Relaxed structures from a DFT study of Co on Ga's site in GaAs (F-43m)

They can include metastable forms and reference structures, such as a clean host or a free molecule. Learned potentials proposed many of the starting structures, and made any amorphous part.

A periodic cell (As27CoGa26), relaxed in r2SCAN:
54
Lattice="-8.502 0 8.502 0 8.502 8.502 -8.502 8.502 0" pbc="T T T"
Ga -2.808 0.036 2.808
Ga -5.676 2.851 2.826
Ga -2.817 5.629 2.821
Ga -8.503 5.732 2.81
Ga -8.486 11.284 2.829
Ga -5.616 8.493 2.888
As -4.249 4.238 4.253
As -7.065 7.076 4.277
As -9.912 9.91 4.276
Ga -5.696 0.039 5.693
Ga -2.825 2.852 5.676
Ga -5.681 5.629 5.684
Ga -11.338 5.671 5.667
Ga -8.49 8.491 5.684
As -7.101 4.192 7.097
As -9.91 7.07 7.094
As -4.272 7.081 7.068
As -12.729 9.91 7.093
As -7.087 9.928 7.091
As -9.914 12.773 7.089
Co -8.501 0.148 8.501
Ga -8.502 5.639 8.501
Ga -14.196 5.732 8.509
Ga -2.802 5.735 8.492
Ga -11.32 8.491 8.514
Ga -5.682 8.492 8.493
Ga -14.181 11.281 8.514
Ga -2.829 11.289 8.478
Ga -8.498 11.355 8.506
As -9.781 15.731 9.793
As -9.903 4.194 9.905
As -12.726 7.077 9.94
As -7.093 7.071 9.911
As -15.597 9.715 9.917
As -9.914 9.928 9.916
As -4.27 9.912 9.912
As -12.748 12.763 9.914
As -7.086 12.777 9.921
Ga -5.668 5.67 11.334
Ga -8.511 8.493 11.321
Ga -11.332 11.35 11.329
As -9.936 7.081 12.732
As -7.093 9.914 12.732
As -9.92 12.768 12.742
As -12.752 9.95 12.754
As -15.588 12.765 12.76
As -12.754 15.592 12.753
Ga -11.381 8.503 14.124
Ga -8.507 5.735 14.198
Ga -8.531 11.291 14.169
Ga -14.175 11.35 14.176
As -9.906 9.741 15.593
As -12.761 12.768 15.589
As -15.712 15.73 15.723

A periodic cell (As27CoGa26, net moment 2 μB), relaxed in r2SCAN with forces of up to 0.14 eV/Å left:
54
Lattice="-8.502 0 8.502 0 8.502 8.502 -8.502 8.502 0" pbc="T T T"
Ga -2.813 0.028 2.814
Ga -5.668 2.838 2.834
Ga -8.506 5.681 2.828
As -7.078 7.087 4.247
As -9.906 9.921 4.249
As -4.251 4.245 4.25
Ga -5.689 0.028 5.687
Ga -2.837 2.837 5.665
Ga -11.334 5.677 5.671
Ga -5.667 5.676 5.664
Ga -8.496 8.501 5.667
As -7.082 4.246 7.082
As -9.912 7.086 7.091
As -4.248 7.088 7.078
As -12.755 9.92 7.097
As -7.081 9.92 7.084
As -9.922 12.744 7.082
Ga -5.689 2.832 8.521
Ga -14.178 5.682 8.501
Ga -8.501 5.661 8.503
Ga -2.826 5.683 8.498
Ga -11.337 8.5 8.508
Ga -5.667 8.5 8.497
Ga -8.502 11.338 8.502
Co -8.495 16.957 8.508
As -9.921 4.246 9.923
As -12.757 7.088 9.926
As -7.089 7.085 9.915
As -15.658 9.847 9.85
As -9.921 9.92 9.922
As -4.248 9.921 9.908
As -7.083 12.746 9.922
As -12.754 12.755 9.924
As -9.866 15.608 9.867
Ga -11.34 5.676 11.338
Ga -5.668 5.678 11.334
Ga -14.189 8.542 11.318
Ga -8.508 8.5 11.337
Ga -16.982 11.335 11.316
Ga -11.34 11.344 11.341
As -9.925 7.087 12.756
As -12.751 9.921 12.755
As -7.097 9.922 12.756
As -15.58 12.754 12.752
As -9.922 12.754 12.758
As -12.752 15.587 12.754
Ga -8.502 5.681 14.175
Ga -11.314 8.542 14.191
Ga -14.163 11.343 14.167
Ga -8.526 11.331 14.193
As -12.747 12.754 15.585
As -15.64 15.608 15.638
As -9.841 9.84 15.663
Ga -11.312 11.329 16.983

A periodic cell (As27CoGa26, charge +2), relaxed in r2SCAN:
54
Lattice="-8.502 0 8.502 0 8.502 8.502 -8.502 8.502 0" pbc="T T T"
Ga -5.667 5.686 0.029
Ga -2.818 2.826 0.05
Ga -0.049 2.831 2.827
Ga -5.668 2.865 2.829
Ga -8.476 5.684 2.843
Ga -2.85 5.682 2.844
Ga -5.689 8.504 2.815
Ga -2.856 0.048 2.859
As -4.25 4.254 4.252
As -7.088 7.099 4.263
As -9.919 9.914 4.276
Ga -5.647 0.049 5.641
Ga -8.455 2.825 5.678
Ga -2.835 2.865 5.671
Ga -11.323 5.66 5.682
Ga -5.655 5.683 5.654
Ga -0.032 5.686 5.657
Ga -8.502 8.503 5.688
Ga -5.676 11.333 5.677
As -7.084 4.266 7.083
As -9.917 7.081 7.089
As -4.258 7.1 7.088
As -12.734 9.912 7.085
As -7.086 9.921 7.09
As -9.907 12.756 7.095
Ga -5.681 2.83 8.45
Ga -8.501 5.68 8.501
Ga -2.837 5.688 8.47
Ga -11.32 8.503 8.501
Ga -5.684 8.504 8.502
Ga -8.502 11.332 8.503
Co -8.494 16.907 8.509
As -15.723 9.814 9.787
As -9.917 4.267 9.922
As -12.745 7.1 9.917
As -7.085 7.081 9.916
As -9.917 9.921 9.916
As -4.267 9.912 9.921
As -12.759 12.735 9.926
As -7.096 12.757 9.911
As -9.87 15.674 9.88
Ga -5.68 5.664 11.322
Ga -8.501 8.504 11.315
Ga -11.328 11.333 11.328
As -9.916 7.099 12.74
As -7.082 9.915 12.729
As -15.578 12.736 12.747
As -12.752 9.936 12.755
As -9.924 12.732 12.764
As -12.751 15.545 12.755
Ga -11.315 8.504 14.188
As -12.743 12.733 15.584
As -15.635 15.674 15.626
As -9.773 9.801 15.728

A periodic cell (As27CoGa26, charge +2, net moment 2 μB), relaxed in r2SCAN with forces of up to 0.23 eV/Å left:
54
Lattice="-8.502 0 8.502 0 8.502 8.502 -8.502 8.502 0" pbc="T T T"
Ga -2.845 0.031 2.843
Ga -0.012 2.815 2.823
Ga -5.669 2.863 2.834
Ga -8.493 5.705 2.833
As -4.249 4.253 4.253
As -7.078 7.083 4.263
As -9.922 9.912 4.266
Ga -5.66 0.031 5.656
Ga -2.833 2.863 5.668
Ga -11.333 5.665 5.672
Ga -5.672 5.673 5.672
Ga -8.504 8.512 5.677
Ga -5.675 11.349 5.676
As -7.093 4.229 7.087
As -9.917 7.064 7.087
As -4.262 7.089 7.079
As -12.737 9.911 7.081
As -7.09 9.912 7.092
As -9.914 12.76 7.088
Ga -5.68 2.815 8.484
Ga -14.174 5.706 8.516
Ga -8.502 5.668 8.502
Ga -2.829 5.709 8.481
Ga -11.326 8.513 8.499
Ga -5.676 8.515 8.507
Ga -2.823 11.317 8.5
Ga -8.499 11.36 8.505
Co -8.495 16.982 8.508
As -9.916 4.228 9.912
As -12.74 7.083 9.927
As -7.086 7.067 9.917
As -15.635 9.794 9.872
As -9.912 9.912 9.914
As -4.261 9.916 9.922
As -12.75 12.739 9.919
As -7.085 12.76 9.921
As -9.867 15.662 9.879
Ga -11.331 5.673 11.333
Ga -5.673 5.666 11.33
Ga -14.16 8.524 11.347
Ga -8.496 8.515 11.328
Ga -11.328 11.349 11.329
As -9.924 7.089 12.743
As -7.083 9.917 12.744
As -9.919 12.741 12.749
As -12.752 9.928 12.753
As -15.586 12.739 12.756
As -12.753 15.557 12.753
Ga -8.518 5.708 14.173
Ga -11.339 8.534 14.167
Ga -8.509 11.317 14.18
As -9.858 9.795 15.647
As -12.757 12.74 15.588
As -15.628 15.661 15.638

A periodic cell (As27CoGa26, charge -2, net moment 2 μB), relaxed in r2SCAN with forces of up to 0.15 eV/Å left:
54
Lattice="-8.502 0 8.502 0 8.502 8.502 -8.502 8.502 0" pbc="T T T"
As -7.083 7.078 4.239
As -9.922 9.918 4.246
As -4.25 4.251 4.251
Ga -5.678 5.668 5.676
Ga -8.498 8.499 5.657
Ga -11.327 11.341 5.676
As -7.083 4.221 7.088
As -9.916 7.079 7.088
As -4.239 7.076 7.086
As -12.757 9.918 7.082
As -7.083 9.92 7.087
As -9.917 12.776 7.087
Co -8.516 0.092 8.49
Ga -8.502 5.644 8.502
Ga -11.347 8.498 8.506
Ga -5.656 8.499 8.5
Ga -14.189 11.295 8.55
Ga -8.5 11.356 8.504
Ga -11.293 14.215 8.559
As -9.816 15.689 9.825
As -9.915 4.221 9.921
As -12.763 7.079 9.922
As -7.086 7.078 9.918
As -15.633 9.833 9.873
As -9.918 9.92 9.92
As -4.243 9.917 9.925
As -12.751 12.754 9.917
As -7.084 12.778 9.921
Ga -11.326 5.668 11.326
Ga -14.185 8.541 11.321
Ga -8.504 8.499 11.347
Ga -16.954 11.295 11.318
Ga -11.347 11.34 11.349
Ga -5.677 11.34 11.326
Ga -14.163 14.159 11.342
Ga -8.56 14.212 11.299
Ga -11.298 16.958 11.301
As -9.916 7.076 12.766
As -12.75 9.904 12.755
As -7.078 9.916 12.761
As -15.587 12.754 12.755
As -9.918 12.754 12.754
As -12.753 15.588 12.754
Ga -11.322 8.533 14.183
Ga -14.156 11.339 14.159
Ga -8.546 11.304 14.182
Ga -16.945 14.215 14.214
Ga -11.342 14.158 14.164
Ga -14.206 16.959 14.209
As -9.886 9.856 15.617
As -12.753 12.755 15.59
As -15.681 15.691 15.692
Ga -14.208 14.213 16.948
Ga -11.322 11.303 16.959

A periodic cell (As27CoGa26, charge -4), relaxed in r2SCAN:
54
Lattice="-8.502 0 8.502 0 8.502 8.502 -8.502 8.502 0" pbc="T T T"
As -7.093 7.092 4.218
As -9.935 9.924 4.24
As -4.251 4.27 4.25
Ga -8.504 8.501 5.648
Ga -5.683 5.699 5.68
Ga -11.316 11.36 5.69
As -7.077 4.218 7.079
As -9.922 7.068 7.082
As -4.22 7.09 7.097
As -12.765 9.927 7.072
As -7.08 9.932 7.079
As -9.913 12.817 7.094
Ga -8.502 5.625 8.501
Ga -11.354 8.503 8.5
Ga -5.65 8.504 8.503
Ga -8.503 11.375 8.501
Co -8.501 16.972 8.504
Ga -14.226 11.26 8.585
Ga -11.276 14.237 8.609
As -15.747 9.758 9.759
As -9.803 15.767 9.808
As -9.922 4.217 9.929
As -12.782 7.092 9.909
As -7.083 7.07 9.922
As -9.924 9.933 9.925
As -4.237 9.925 9.932
As -12.768 12.744 9.904
As -7.091 12.817 9.909
Ga -11.321 5.699 11.321
Ga -14.236 8.599 11.267
Ga -16.92 11.255 11.285
Ga -5.69 11.36 11.311
Ga -14.168 14.122 11.343
Ga -8.605 14.24 11.273
Ga -11.312 16.928 11.313
Ga -8.502 8.504 11.354
Ga -11.367 11.354 11.37
As -15.605 12.744 12.741
As -9.907 7.091 12.786
As -12.751 9.89 12.755
As -7.069 9.924 12.765
As -9.896 12.74 12.766
As -12.755 15.544 12.752
Ga -14.137 11.354 14.139
Ga -11.268 8.598 14.241
Ga -8.585 11.256 14.225
Ga -11.341 14.117 14.162
Ga -16.9 14.238 14.234
Ga -14.194 16.93 14.194
As -12.737 12.74 15.609
As -15.699 15.768 15.702
As -9.753 9.755 15.75
Ga -11.275 11.259 16.921
Ga -14.229 14.239 16.898

A periodic cell (As27CoGa26, charge -3, net moment 1 μB), relaxed in r2SCAN with forces of up to 0.12 eV/Å left:
54
Lattice="-8.502 0 8.502 0 8.502 8.502 -8.502 8.502 0" pbc="T T T"
As -4.247 4.254 4.247
As -7.089 7.074 4.22
As -9.912 9.923 4.232
Ga -8.494 8.495 5.645
Ga -5.676 5.682 5.674
Ga -11.323 11.336 5.674
As -7.078 4.224 7.082
As -9.917 7.075 7.079
As -4.22 7.074 7.088
As -12.764 9.922 7.083
As -7.074 9.918 7.076
As -9.914 12.776 7.082
Co -8.493 0.06 8.499
Ga -8.496 5.644 8.498
Ga -11.352 8.495 8.502
Ga -5.644 8.496 8.495
Ga -8.499 11.351 8.498
Ga -14.206 11.291 8.571
Ga -11.275 14.211 8.576
As -15.678 9.804 9.823
As -9.779 15.712 9.781
As -9.912 4.226 9.918
As -12.776 7.075 9.909
As -7.075 7.077 9.921
As -9.921 9.918 9.923
As -4.229 9.921 9.916
As -12.752 12.75 9.914
As -7.083 12.777 9.914
Ga -11.322 5.683 11.32
Ga -14.209 8.562 11.291
Ga -16.926 11.292 11.294
Ga -5.676 11.337 11.319
Ga -14.151 14.148 11.348
Ga -8.579 14.21 11.276
Ga -11.275 16.949 11.279
Ga -8.501 8.496 11.353
Ga -11.356 11.339 11.36
As -15.584 12.75 12.747
As -9.906 7.073 12.776
As -12.747 9.892 12.752
As -7.08 9.921 12.766
As -9.908 12.745 12.757
As -12.747 15.6 12.752
Ga -14.14 11.34 14.144
Ga -11.288 8.561 14.208
Ga -8.568 11.288 14.21
Ga -11.344 14.144 14.153
Ga -16.923 14.209 14.223
Ga -14.221 16.949 14.222
As -12.741 12.746 15.591
As -9.815 9.799 15.682
As -15.718 15.709 15.718
Ga -11.286 11.289 16.93
Ga -14.222 14.21 16.922

A periodic cell (As27CoGa26, charge -1, net moment 3 μB), relaxed in r2SCAN:
54
Lattice="-8.502 0 8.502 0 8.502 8.502 -8.502 8.502 0" pbc="T T T"
Ga -5.673 2.844 2.83
As -7.085 7.091 4.244
As -9.92 9.924 4.248
As -4.251 4.258 4.251
Ga -2.831 2.844 5.67
Ga -5.671 5.679 5.667
Ga -8.503 8.504 5.662
As -7.081 4.248 7.082
As -9.916 7.085 7.087
As -4.247 7.09 7.085
As -12.754 9.924 7.083
As -7.085 9.921 7.086
As -9.917 12.765 7.086
Ga -8.502 5.658 8.502
Ga -11.341 8.504 8.501
Ga -5.664 8.504 8.503
Ga -14.191 11.317 8.521
Ga -8.502 11.346 8.502
Ga -11.326 14.188 8.523
Co -8.497 16.961 8.506
As -9.922 4.248 9.923
As -12.757 7.09 9.92
As -7.086 7.084 9.919
As -15.646 9.867 9.858
As -9.917 9.921 9.919
As -4.249 9.924 9.922
As -12.756 12.748 9.918
As -7.086 12.767 9.919
As -9.887 15.627 9.886
Ga -11.335 5.679 11.335
Ga -14.19 8.54 11.315
Ga -8.501 8.504 11.342
Ga -16.983 11.318 11.314
Ga -11.34 11.34 11.342
Ga -14.169 14.163 11.336
Ga -8.529 14.188 11.325
Ga -11.326 16.994 11.325
As -15.587 12.748 12.749
As -9.918 7.09 12.76
As -12.751 9.919 12.755
As -7.082 9.924 12.757
As -9.916 12.747 12.76
As -12.752 15.58 12.754
Ga -11.314 8.539 14.194
Ga -14.164 11.34 14.166
Ga -8.524 11.315 14.194
Ga -16.98 14.188 14.18
Ga -11.336 14.163 14.171
Ga -14.18 16.994 14.18
As -12.745 12.747 15.591
As -15.618 15.627 15.62
As -9.853 9.861 15.653
Ga -11.313 11.314 16.984
Ga -14.18 14.188 16.98

A periodic cell (As64CoGa63, net moment 2 μB), relaxed in r2SCAN:
128
Lattice="-11.336 0 11.336 0 11.336 11.336 -11.336 11.336 0" pbc="T T T"
Ga -2.798 0.005 2.799
Ga -5.662 2.834 2.829
Ga -8.502 5.669 2.834
As -4.25 4.249 4.249
As -9.914 9.921 4.242
As -12.741 12.755 4.242
As -7.085 7.085 4.251
Ga -5.668 0.008 5.668
Ga -8.508 2.834 5.673
Ga -2.829 2.834 5.662
Ga -11.338 5.671 5.669
Ga -5.668 5.671 5.668
Ga -14.168 8.507 5.667
Ga -8.505 8.508 5.665
Ga -11.329 11.335 5.66
As -7.087 4.248 7.086
As -9.92 7.085 7.085
As -4.252 7.085 7.084
As -12.75 9.922 7.083
As -7.082 9.919 7.083
As -15.586 12.751 7.086
As -9.915 12.755 7.083
As -12.752 15.585 7.083
Ga -8.538 0.005 8.537
Ga -5.674 2.834 8.507
Ga -14.17 5.67 8.503
Ga -8.506 5.669 8.505
Ga -2.835 5.669 8.501
Ga -17.006 8.507 8.505
Ga -11.336 8.504 8.502
Ga -5.664 8.509 8.505
Ga -14.169 11.335 8.504
Ga -8.499 11.338 8.5
Ga -11.333 14.171 8.501
As -9.921 4.244 9.92
As -12.751 7.087 9.921
As -7.085 7.085 9.92
As -15.59 9.922 9.922
As -9.918 9.92 9.919
As -4.241 9.922 9.914
As -18.431 12.755 9.93
As -12.753 12.755 9.919
As -7.082 12.755 9.916
As -15.589 15.585 9.92
As -9.915 15.59 9.916
As -12.756 18.417 9.916
Ga -17.004 5.671 11.335
Ga -11.336 5.665 11.336
Ga -5.668 5.672 11.337
Ga -14.17 8.504 11.336
Ga -8.502 8.505 11.337
Ga -17.012 11.335 11.343
Ga -11.336 11.338 11.336
Ga -5.66 11.336 11.33
Ga -14.172 14.171 11.339
Ga -8.5 14.171 11.333
Ga -11.336 17.009 11.336
Ga -14.15 19.857 11.343
Co -11.333 22.658 11.338
Ga -19.865 14.157 11.362
As -21.311 12.696 12.699
As -4.24 12.755 12.742
As -12.696 21.28 12.699
As -12.751 4.243 12.752
As -15.587 7.085 12.752
As -9.92 7.086 12.752
As -18.431 9.922 12.758
As -12.753 9.92 12.754
As -7.082 9.922 12.75
As -15.59 12.755 12.757
As -9.919 12.755 12.753
As -18.426 15.586 12.752
As -12.756 15.59 12.756
As -7.082 15.585 12.752
As -15.584 18.426 12.752
As -9.917 18.418 12.756
Ga -19.862 11.37 14.148
Ga -22.644 14.158 14.145
Ga -14.166 5.669 14.166
Ga -8.501 5.672 14.17
Ga -17.008 8.509 14.167
Ga -11.335 8.505 14.17
Ga -5.666 8.508 14.167
Ga -14.172 11.338 14.173
Ga -8.503 11.335 14.168
Ga -17.01 14.174 14.173
Ga -11.339 14.171 14.172
Ga -14.173 17.01 14.174
Ga -11.345 19.855 14.153
As -12.751 7.085 15.587
As -15.589 9.919 15.589
As -9.921 9.922 15.59
As -18.424 12.751 15.584
As -12.756 12.755 15.59
As -7.085 12.75 15.586
As -21.255 15.587 15.583
As -15.589 15.587 15.59
As -9.92 15.585 15.589
As -18.421 18.425 15.587
As -12.752 18.425 15.586
As -15.573 21.258 15.574
Ga -11.334 5.671 17.004
Ga -14.167 8.509 17.007
Ga -8.504 8.507 17.005
Ga -17.004 11.346 17.004
Ga -11.342 11.335 17.012
Ga -19.835 14.174 16.998
Ga -14.172 14.174 17.011
Ga -17.003 17.011 17.005
As -12.758 9.921 18.43
As -15.583 12.75 18.425
As -9.931 12.756 18.431
As -18.417 15.587 18.419
As -12.751 15.587 18.426
As -21.255 18.425 18.423
As -15.586 18.425 18.423
As -18.434 21.258 18.434
Ga -16.996 14.174 19.836
Ga -19.834 17.01 19.835
Ga -14.145 11.37 19.862
Ga -11.364 14.157 19.865
Ga -22.664 19.855 19.855
As -12.694 12.694 21.312
As -15.581 15.586 21.258
As -18.423 18.426 21.257
As -21.312 21.281 21.309
Ga -14.141 14.155 22.645
Ga -19.858 19.857 22.664

A periodic cell (As64CoGa63, charge +1, net moment 1 μB), relaxed in r2SCAN:
128
Lattice="-11.336 0 11.336 0 11.336 11.336 -11.336 11.336 0" pbc="T T T"
Ga -5.669 5.674 0.006
Ga -2.83 0.018 2.827
Ga -5.673 2.844 2.833
Ga -8.504 5.684 2.833
Ga -2.832 5.663 2.83
Ga -11.333 8.544 2.822
Ga -11.334 14.137 2.81
As -4.25 4.251 4.25
As -7.083 7.088 4.253
As -9.909 9.927 4.261
As -12.75 12.751 4.259
Ga -5.669 0.023 5.668
Ga -8.504 2.844 5.663
Ga -2.835 2.845 5.672
Ga -11.331 5.674 5.668
Ga -5.669 5.674 5.667
Ga -0.008 5.674 5.668
Ga -14.168 8.508 5.671
Ga -8.499 8.504 5.674
Ga -11.331 11.337 5.678
Ga -5.668 11.334 5.668
As -7.086 4.251 7.086
As -9.919 7.083 7.09
As -4.252 7.089 7.084
As -12.752 9.918 7.09
As -7.088 9.921 7.088
As -15.582 12.755 7.091
As -9.916 12.762 7.089
As -12.754 15.593 7.091
Ga -8.511 0.018 8.506
Ga -5.665 2.845 8.501
Ga -14.169 5.664 8.504
Ga -8.507 5.663 8.504
Ga -2.832 5.686 8.503
Ga -17.001 8.508 8.505
Ga -11.336 8.502 8.507
Ga -5.673 8.506 8.499
Ga -14.165 11.339 8.507
Ga -8.506 11.341 8.505
Ga -11.334 14.179 8.506
As -9.93 4.232 9.923
As -12.754 7.081 9.918
As -7.091 7.084 9.92
As -15.583 9.918 9.92
As -9.922 9.921 9.92
As -4.259 9.934 9.91
As -18.414 12.75 9.923
As -12.752 12.761 9.92
As -7.091 12.763 9.915
As -15.581 15.593 9.918
As -9.916 15.6 9.917
As -12.747 18.438 9.924
Ga -11.338 5.666 11.335
Ga -5.668 5.674 11.326
Ga -19.854 8.546 11.342
Ga -14.166 8.503 11.337
Ga -8.509 8.504 11.335
Ga -2.815 8.552 11.326
Ga -16.994 11.337 11.342
Ga -11.337 11.343 11.336
Ga -5.68 11.341 11.332
Ga -19.864 14.135 11.335
Ga -14.166 14.179 11.338
Ga -8.505 14.18 11.335
Ga -11.334 17.017 11.339
Co -11.336 22.667 11.337
As -12.748 4.232 12.743
As -21.3 12.651 12.711
As -4.257 12.753 12.747
As -12.699 21.333 12.712
As -15.582 7.083 12.753
As -9.921 7.08 12.752
As -18.412 9.928 12.763
As -12.752 9.921 12.751
As -7.092 9.92 12.75
As -15.583 12.762 12.756
As -9.921 12.761 12.751
As -18.431 15.573 12.752
As -12.756 15.6 12.755
As -7.089 15.594 12.754
As -15.578 18.441 12.75
As -9.921 18.439 12.753
Ga -8.507 5.664 14.165
Ga -16.999 8.504 14.173
Ga -11.337 8.503 14.163
Ga -5.674 8.51 14.165
Ga -14.167 11.341 14.167
Ga -8.509 11.34 14.163
Ga -19.834 11.354 14.175
Ga -17.003 14.175 14.171
Ga -11.338 14.18 14.167
Ga -14.169 17.021 14.168
As -12.752 7.084 15.582
As -15.584 9.921 15.584
As -9.922 9.92 15.581
As -18.414 12.758 15.594
As -12.757 12.763 15.582
As -7.091 12.755 15.581
As -21.256 15.574 15.578
As -15.588 15.597 15.586
As -9.918 15.594 15.583
As -18.426 18.421 15.583
As -12.751 18.437 15.58
As -15.586 21.253 15.584
Ga -14.173 8.506 16.999
Ga -8.507 8.51 16.998
Ga -11.341 11.341 16.992
Ga -19.837 14.175 17.005
Ga -14.173 14.176 17.003
Ga -17.006 17.014 17.002
As -12.762 9.933 18.414
As -15.597 12.759 18.411
As -9.926 12.754 18.416
As -18.422 15.597 18.421
As -12.753 15.579 18.425
As -21.258 18.44 18.43
As -15.585 18.42 18.423
As -18.424 21.253 18.423
Ga -14.174 11.364 19.834
Ga -17.006 14.176 19.836
Ga -19.84 17.02 19.84
Ga -11.344 8.551 19.855
Ga -11.354 14.139 19.856
As -12.705 12.656 21.302
As -15.582 15.578 21.255
As -18.429 18.438 21.258
As -21.298 21.333 21.307
Ga -14.151 14.138 22.657

A periodic cell (As64CoGa63, charge -1, net moment 3 μB), relaxed in r2SCAN:
128
Lattice="-11.336 0 11.336 0 11.336 11.336 -11.336 11.336 0" pbc="T T T"
Co 0 0.003 0.001
Ga -5.666 5.667 0.001
Ga -5.661 2.83 2.829
As -7.086 7.087 4.25
As -9.923 9.921 4.24
As -12.754 12.752 4.238
As -4.251 4.252 4.251
Ga -5.668 0.001 5.668
Ga -8.507 2.83 5.675
Ga -2.829 2.83 5.66
Ga -11.335 5.668 5.671
Ga -5.668 5.671 5.668
Ga 0 5.668 5.667
Ga -8.508 8.51 5.66
Ga -11.338 11.337 5.657
Ga -5.668 11.336 5.669
As -7.084 4.252 7.085
As -9.916 7.088 7.086
As -4.25 7.087 7.086
As -12.754 9.92 7.083
As -7.087 9.917 7.086
As -15.587 12.757 7.085
As -9.921 12.753 7.083
As -12.756 15.588 7.085
Ga -5.675 2.83 8.507
Ga -8.507 5.663 8.507
Ga -11.338 8.502 8.501
Ga -5.661 8.51 8.508
Ga -14.172 11.336 8.5
Ga -8.501 11.34 8.501
Ga -11.335 14.174 8.501
Ga -14.164 17.013 8.508
As -9.919 4.242 9.92
As -12.752 7.083 9.92
As -7.085 7.087 9.916
As -15.589 9.92 9.918
As -9.919 9.919 9.919
As -4.24 9.92 9.923
As -18.433 12.752 9.918
As -12.754 12.755 9.918
As -7.083 12.753 9.921
As -15.587 15.588 9.916
As -9.92 15.591 9.92
As -12.752 18.435 9.92
Ga -11.336 5.658 11.337
Ga -5.67 5.667 11.336
Ga -14.172 8.502 11.334
Ga -8.501 8.502 11.338
Ga -17.015 11.337 11.334
Ga -11.336 11.337 11.336
Ga -5.657 11.336 11.338
Ga -14.171 14.174 11.337
Ga -8.501 14.173 11.335
Ga -11.337 17.018 11.336
Ga -19.86 14.149 11.362
Ga -14.15 19.858 11.365
As -18.432 9.921 12.749
As -21.296 12.708 12.711
As -18.423 15.585 12.749
As -15.589 18.42 12.749
As -12.706 21.298 12.706
As -12.752 4.241 12.753
As -15.586 7.087 12.756
As -9.919 7.084 12.753
As -12.753 9.919 12.754
As -7.083 9.92 12.754
As -15.589 12.753 12.751
As -9.918 12.755 12.754
As -4.239 12.751 12.754
As -12.752 15.591 12.752
As -7.086 15.588 12.756
As -9.921 18.435 12.751
Ga -22.646 14.149 14.149
Ga -14.148 22.643 14.147
Ga -14.166 5.662 14.165
Ga -17.012 8.51 14.164
Ga -11.334 8.502 14.172
Ga -14.171 11.34 14.171
Ga -8.5 11.336 14.172
Ga -19.857 11.361 14.151
Ga -17.008 14.172 14.171
Ga -11.338 14.174 14.172
Ga -19.837 17 14.171
Ga -14.171 17.009 14.171
Ga -8.508 17.014 14.164
Ga -16.999 19.837 14.172
Ga -11.365 19.858 14.15
As -12.756 7.087 15.587
As -15.586 9.918 15.586
As -9.918 9.92 15.589
As -18.421 12.75 15.587
As -12.751 12.753 15.59
As -7.084 12.758 15.587
As -21.259 15.585 15.585
As -15.586 15.588 15.586
As -9.916 15.588 15.587
As -18.421 18.422 15.586
As -12.749 18.42 15.589
As -15.586 21.26 15.586
Ga -14.165 8.509 17.012
Ga -11.334 11.337 17.016
Ga -19.837 14.172 17.001
Ga -14.171 14.172 17.008
Ga -17.004 17.005 17.004
Ga -19.836 19.837 17.009
Ga -14.172 19.837 17
As -12.749 9.92 18.432
As -15.586 12.751 18.422
As -9.918 12.752 18.433
As -18.422 15.588 18.422
As -12.749 15.585 18.423
As -21.259 18.421 18.42
As -15.586 18.422 18.422
As -18.421 21.26 18.422
Ga -17.001 14.172 19.838
Ga -19.837 17.009 19.837
Ga -14.171 17 19.838
Ga -17.009 19.837 19.837
Ga -14.151 11.361 19.858
Ga -11.361 14.149 19.86
Ga -22.643 19.859 19.859
Ga -19.86 22.644 19.86
As -12.711 12.708 21.296
As -15.585 15.585 21.259
As -18.419 18.42 21.26
As -21.301 21.3 21.303
Ga -14.148 14.148 22.647
Ga -19.858 19.859 22.644
